Relaxed structures: In3AuSn

Films of In3AuSn with (010) faces were cut to different thicknesses. Each has the bulk's composition, and bare surfaces. Indices refer to the conventional cell of the ordered crystal (Cm). The in-plane lattice was held at the bulk's, and all atoms relaxed.

In3AuSn (Cm), relaxed in PBEsol (VASP):
{"group": "Cm", "cell": {"a": 22.097, "b": 3.498, "c": 3.138, "beta": 98.09}, "sites": [["Au", "2a", 0, 0, 0.9972], ["In", "2a", 0.0803, 0.5, 0.5767], ["In", "2a", 0.3022, 0.5, 0.3084], ["In", "2a", 0.4192, 0, 0.416], ["Sn", "2a", 0.1983, 0, 0.7017]]}

The (010) surface of In3AuSn (Cm), 3.5 Å film, relaxed in PBEsol (VASP):
10
Lattice="21.8823 0.0167 0 -0.0055 3.1379 0 0 0 14.7466" pbc="T T F"
Sn 7.973 3.144 5.544
In 19.115 1.582 5.644
Au 9.643 1.577 7.222
In 16.917 3.148 7.317
In 11.982 0.013 7.385
In 1.038 1.573 7.362
In 5.979 1.571 7.429
Au 20.587 0.017 7.524
In 8.171 3.142 9.103
Sn 18.917 1.583 9.203

The (010) surface of In3AuSn (Cm), 5.2 Å film, relaxed in PBEsol (VASP):
15
Lattice="21.8823 0.0167 0 -0.0055 3.1379 0 0 0 16.4931" pbc="T T F"
In 15.374 0.032 6.542
In 1.771 1.58 6.571
In 20.031 1.59 6.557
Sn 6.529 0.02 6.672
Au 10.989 1.546 6.777
Au 21.828 0.024 8.247
In 4.313 1.586 8.247
Sn 17.526 1.591 8.247
In 9.105 3.11 8.247
In 12.867 3.114 8.247
Au 10.989 1.546 9.716
Sn 6.529 0.02 9.821
In 1.771 1.58 9.922
In 20.031 1.59 9.936
In 15.374 0.032 9.951

The (010) surface of In3AuSn (Cm), 7.0 Å film, relaxed in PBEsol (VASP):
20
Lattice="21.8823 0.0167 0 -0.0055 3.1379 0 0 0 18.2397" pbc="T T F"
In 1.774 1.57 6.47
In 15.172 0.013 6.601
In 19.941 1.581 6.624
Au 11.077 1.578 6.716
Sn 6.731 3.143 6.804
In 4.305 1.575 8.137
Au 21.862 3.153 8.135
In 9.292 3.143 8.245
Sn 17.421 1.583 8.316
In 12.748 0.012 8.354
Sn 6.482 0.005 9.924
In 1.804 1.573 9.886
In 20.236 1.582 9.994
In 15.249 0.014 10.103
Au 10.924 1.576 10.105
Sn 17.675 1.582 11.435
Au 0.138 0.001 11.523
In 4.228 1.574 11.639
In 8.997 3.142 11.615
In 12.712 3.147 11.77
